Cubic Bi2TiCoO6 from first principles

This crystal was modelled from La2MnNiO6 (Fm-3m) by replacing Mn by Ti, then replacing Ni by Co, then replacing La by Bi.

We optimised the atoms and lattice with plane-wave PBEsol in VASP, keeping the symmetry. We then ran r2SCAN (VASP) on the result. For comparison we relaxed it with the machine-learned potential SevenNet-l3i5.

Computing times, on virtual CPUs of a shared Intel Xeon server
Method | k-points | One run
PBEsol (VASP) | 7×7×7 | 2.6 min on 1 CPU
r2SCAN (VASP) | 7×7×7 | 11 min on 1 CPU
HSE06 (VASP) | 4×4×4 | 30 min on 16 CPUs
SevenNet-l3i5 | n/a | under 1 s on 1 CPU
One run is the wall time to compute the 10-atom cell from scratch, at fixed geometry with those k-points, plus any analysis of its bands, orbitals and charges, which differs between methods.

A machine-learned potential finds that this structure, once disturbed, distorts and gains at least 211 meV per atom. The density of states is a broadened average over interpolated bands, and can be 20% or more from the value at the Fermi level itself. The spins were started parallel, and another order may lie lower. A review of the runs doubts the spin moment per atom from HSE06 (VASP), as a missing or small moment may come from starting with too little spin, or none. A review of the runs doubts the spin moment per atom and band gap from HSE06 (VASP), as the run may have ended in a false, metastable or unconverged electronic or spin state.

Cubic, Fm-3m (No. 225), with a = 7.660 Å
O 24e (0, 0, 0.246)
Ti 4b (0, 0, 1/2)
Co 4a (0, 0, 0)
Bi 8c (1/4, 1/4, 1/4)

Formation energy (eV/atom): PBEsol gives −1.610
Spin moment per atom (μB): PBEsol gives 0.05, r2SCAN gives 0.31
Volume per atom (Å³): PBEsol gives 11.24, SevenNet-l3i5 gives 12.29
Density of states at E_F (states/eV per atom): PBEsol gives 0.35, r2SCAN gives 0.43

It has no band gap in PBEsol. Local-orbital LDA in the program CP2K has no result, as it didn't converge within the allowed steps.

At 0 K, SevenNet-l3i5 finds it unstable, with imaginary vibration at the zone centre (down to 281i cm⁻¹).